Relaxed structures: Mo4S7Se

The amount of As in Mo4S7Se was varied, by putting it in place of one S atom (site 2 of 7) in cells of 24 and 12 atoms. In each cell the atoms and the lattice relaxed.

As substituting for S (site 2 of 7) in Mo4S7Se (Pm), 7.14% As, relaxed in PBE+D3(BJ) (GPAW):
24
Lattice="-5.5026 3.1789 0.0022 5.5026 3.1789 -0.0022 0.0054 -3.1789 -12.0043" pbc="T T T"
Se 1.851 0 -10.664
Se -3.663 0 -10.627
S -0.92 -1.603 -10.499
S -0.92 1.603 -10.499
Mo 0.9 -1.576 -8.94
Mo -1.8 0 -8.942
Mo 3.686 0 -8.931
Mo 0.9 1.576 -8.94
S 1.838 0 -7.419
S -0.913 1.587 -7.389
S 4.589 1.592 -7.392
As 1.84 3.179 -7.245
S -1.846 0 -4.601
S -4.578 1.581 -4.599
S 0.924 1.598 -4.601
S -1.835 3.179 -4.604
Mo -0.917 1.589 -3.054
Mo -0.917 4.769 -3.054
Mo -3.667 3.179 -3.048
Mo 1.836 3.179 -3.038
S 0.913 1.586 -1.491
S -1.829 3.179 -1.492
S 3.678 3.179 -1.491
S 0.913 4.772 -1.491

As substituting for S (site 2 of 7) in Mo4S7Se (Pm), 14.3% As, relaxed in PBE+D3(BJ) (GPAW):
12
Lattice="0 -3.1746 0 -5.4937 0 0.0065 0.0148 0 -12.0854" pbc="T T T"
Se -3.643 0 -10.732
S -0.904 -1.587 -10.584
Mo -4.568 -1.587 -9.02
Mo -1.807 0 -9.02
S -0.898 -1.587 -7.48
As -3.634 0 -7.268
S -4.575 -1.587 -4.614
S -1.846 0 -4.625
Mo -0.921 -1.587 -3.073
Mo -3.665 0 -3.054
S -4.588 -1.587 -1.499
S -1.825 0 -1.505
